Relaxed structures: MoVS4

In MoVS4, one V atom in 4 was replaced by Al, Fe or Sb. All runs used one cell of 24 atoms, in which the atoms and the lattice relaxed.

MoVS4 (P-6m2), spin-polarized, relaxed in r2SCAN+D3(BJ) (VASP):
{"group": "P-6m2", "cell": {"a": 3.169, "c": 12.169}, "sites": [["Mo", "1b", 0, 0, 0.5], ["S", "2g", 0, 0, 0.1214], ["S", "2h", "1/3", "2/3", 0.3724], ["V", "1c", "1/3", "2/3", 0]]}

Al substituting for V in MoVS4 (P-6m2), 1 in 4, spin-polarized, relaxed in r2SCAN+D3(BJ) (VASP):
{"group": "P-6m2", "cell": {"a": 6.387, "c": 12.061}, "sites": [["Al", "1a", 0, 0, 0], ["Mo", "1d", "1/3", "2/3", 0.5], ["Mo", "3k", 0.3334, 0.1667, 0.5], ["S", "2g", 0, 0, 0.3721], ["S", "2h", "1/3", "2/3", 0.1209], ["S", "6n", 0.0001, 0.5001, 0.3721], ["S", "6n", 0.3396, 0.1698, 0.1232], ["V", "3j", 0.5014, 0.0027, 0]]}

Al substituting for V in MoVS4 (P-6m2), 1 in 4, spin-polarized, relaxed in rev-vdW-DF2 (VASP):
{"group": "P-6m2", "cell": {"a": 6.379, "c": 12.07}, "sites": [["Al", "1a", 0, 0, 0], ["Mo", "1d", "1/3", "2/3", 0.5], ["Mo", "3k", 0.3335, 0.1667, 0.5], ["S", "2g", 0, 0, 0.3709], ["S", "2h", "1/3", "2/3", 0.1219], ["S", "6n", 0.0002, 0.5001, 0.3708], ["S", "6n", 0.3406, 0.1703, 0.1245], ["V", "3j", 0.5012, 0.0024, 0]]}

Fe substituting for V in MoVS4 (P-6m2), 1 in 4, spin-polarized, relaxed in r2SCAN+D3(BJ) (VASP) (doubtful):
{"group": "P-6m2", "cell": {"a": 6.308, "c": 12.145}, "sites": [["Fe", "1a", 0, 0, 0], ["Mo", "1d", "1/3", "2/3", 0.5], ["Mo", "3k", 0.3333, 0.1666, 0.5], ["S", "2g", 0, 0, 0.3718], ["S", "2h", "1/3", "2/3", 0.1226], ["S", "6n", 0.3282, 0.1641, 0.1183], ["S", "6n", 0.5001, 0.0002, 0.3716], ["V", "3j", 0.0034, 0.5017, 0]]}

Fe substituting for V in MoVS4 (P-6m2), 1 in 4, spin-polarized, relaxed in rev-vdW-DF2 (VASP):
{"group": "P-6m2", "cell": {"a": 6.284, "c": 12.07}, "sites": [["Fe", "1a", 0, 0, 0], ["Mo", "1d", "1/3", "2/3", 0.5], ["Mo", "3k", 0.3332, 0.1666, 0.5], ["S", "2g", 0, 0, 0.3695], ["S", "2h", "1/3", "2/3", 0.1237], ["S", "6n", 0.3277, 0.1639, 0.1196], ["S", "6n", 0.5, 0.0001, 0.3694], ["V", "3j", 0.0033, 0.5016, 0]]}

Sb substituting for V in MoVS4 (P-6m2), 1 in 4, spin-polarized, relaxed in r2SCAN+D3(BJ) (VASP):
{"group": "P-6m2", "cell": {"a": 6.468, "c": 12.141}, "sites": [["Mo", "1d", "1/3", "2/3", 0.5], ["Mo", "3k", 0.3335, 0.1667, 0.5], ["S", "2g", 0, 0, 0.3738], ["S", "2h", "1/3", "2/3", 0.1191], ["S", "6n", 0.0002, 0.5001, 0.3738], ["S", "6n", 0.3524, 0.1762, 0.1269], ["Sb", "1a", 0, 0, 0], ["V", "3j", 0.5006, 0.0012, 0]]}

Sb substituting for V in MoVS4 (P-6m2), 1 in 4, spin-polarized, relaxed in rev-vdW-DF2 (VASP):
{"group": "P-6m2", "cell": {"a": 6.461, "c": 12.075}, "sites": [["Mo", "1d", "1/3", "2/3", 0.5], ["Mo", "3k", 0.3334, 0.1667, 0.5], ["S", "2g", 0, 0, 0.3718], ["S", "2h", "1/3", "2/3", 0.119], ["S", "6n", 0.0004, 0.5002, 0.372], ["S", "6n", 0.362, 0.181, 0.1287], ["Sb", "1a", 0, 0, 0], ["V", "3j", 0.5043, 0.0086, 0]]}
